InGaAl2Se6 (Pm)

InGaAl2Se6 was modelled from InGaAl2O6 (Pm; itself made from Al2O3 by substitution) by replacing O by Se.

Method
The geometry is from PBEsol (Quantum ESPRESSO, 50 Ry cutoff) under symmetry constraints. Single-point runs followed with the hybrid PBE0@PBE (GPAW) and r2SCAN (GPAW). Values from the machine-learned potential MACE-MPA-0 follow a separate relaxation.

Computing times, on virtual CPUs of a shared server
Method | k-points | One run
PBEsol (Quantum ESPRESSO) | 5×7×2 | not given
r2SCAN (GPAW) | 5×7×2 | 5.3 min on 6 CPUs
PBE0@PBE (GPAW) | 3×4×1 | 76 s on 4 CPUs
MACE-MPA-0 | n/a | under 1 s on 1 CPU
One run is the wall time to compute the 10-atom cell from scratch, at fixed geometry with those k-points, plus any analysis of its bands, orbitals and charges, which differs between methods.

The cell's proportions changed by 37% as it relaxed.

Structure
The crystal is monoclinic (Pm). Its primitive cell in POSCAR format:
InGaAl2Se6
1.0
6.1224 0 -0.0025
0 3.8309 0
-0.0293 0 10.9902
Se Al Ga In
6 2 1 1
Direct
0.8802 0.5 0.3108
0.795 0 0.9838
0.8159 0 0.6577
0.3562 0 0.1643
0.3168 0.5 0.8522
0.2916 0.5 0.5274
0.5657 0.5 0.6744
0.0665 0 0.8358
0.9601 0 0.176
0.4521 0.5 0.3177

Al has 4 Se at 2.33 to 2.48 Å; In has 4 Se at 2.51 to 2.62 Å; Ga has 4 Se at 2.34 to 2.47 Å.

Stability
At 0 K, MACE-MPA-0 finds no imaginary vibration in a supercell of 80 atoms.

Properties
Property | Method and value
Band gap (eV) | PBEsol gives 0.76, PBE0@PBE gives 2.48, r2SCAN gives 1.27
Formation energy (eV/atom) | PBEsol gives −0.624, MACE-MPA-0 gives −0.680
Volume per atom (Å³) | PBEsol gives 25.78, MACE-MPA-0 gives 27.68
Bulk modulus (GPa) | MACE-MPA-0 gives 24

In PBEsol the gap is direct; the valence edge is mainly Se p.